Relaxed structures: SrMgAg

The outermost plane of Ag on both faces of a (100) film of SrMgAg was replaced by Cu, Cd or Hg. The film has 12 atoms in its cell. They relaxed, at the in-plane lattice that an earlier step gave it.

A (100) film of SrMgAg, about 9 Å thick (on the ordered crystal's own axes), relaxed in PBEsol:
12
Lattice="4.5273 0 0 0 8.0519 0 0 0 19.7909" pbc="T T F"
Sr 2.264 2.804 6.52
Mg 0 7.877 6.503
Ag 2.264 6.211 6.723
Ag 0 1.732 8.629
Mg 2.264 8.037 8.803
Sr 0 5.256 8.869
Sr 2.264 2.796 10.922
Mg 0 0.015 10.988
Ag 2.264 6.32 11.162
Ag 0 1.841 13.068
Mg 2.264 0.175 13.288
Sr 0 5.248 13.271

A (100) film of SrMgAg, about 9 Å thick (on the ordered crystal's own axes), with Cu for the outermost Ag, relaxed in PBEsol:
12
Lattice="4.5273 0 0 0 8.0519 0 0 0 19.7864" pbc="T T F"
Sr 2.264 2.854 6.545
Mg 0 7.76 6.528
Cu 2.264 6.212 6.903
Ag 0 1.712 8.605
Mg 2.264 8.02 8.789
Sr 0 5.265 8.876
Sr 2.264 2.787 10.911
Mg 0 0.032 10.998
Ag 2.264 6.34 11.181
Cu 0 1.84 12.883
Sr 0 5.198 13.242
Mg 2.264 0.292 13.258

A (100) film of SrMgAg, about 9 Å thick (on the ordered crystal's own axes), with Cd for the outermost Ag, relaxed in PBEsol:
12
Lattice="4.5273 0 0 0 8.0519 0 0 0 19.7864" pbc="T T F"
Sr 2.264 2.735 6.502
Cd 2.264 6.17 6.521
Mg 0 7.989 6.556
Ag 0 1.761 8.691
Mg 2.264 0.007 8.832
Sr 0 5.22 8.834
Sr 2.264 2.832 10.952
Mg 0 8.045 10.955
Ag 2.264 6.291 11.096
Mg 2.264 0.063 13.23
Cd 0 1.882 13.266
Sr 0 5.317 13.285

A (100) film of SrMgAg, about 9 Å thick (on the ordered crystal's own axes), with Hg for the outermost Ag, relaxed in PBEsol:
12
Lattice="4.5273 0 0 0 8.0519 0 0 0 19.7864" pbc="T T F"
Sr 2.264 2.776 6.499
Mg 0 7.915 6.531
Hg 2.264 6.13 6.671
Ag 0 1.743 8.658
Mg 2.264 0.017 8.832
Sr 0 5.217 8.85
Sr 2.264 2.835 10.937
Mg 0 8.035 10.954
Ag 2.264 6.309 11.129
Hg 0 1.922 13.115
Mg 2.264 0.137 13.255
Sr 0 5.276 13.287
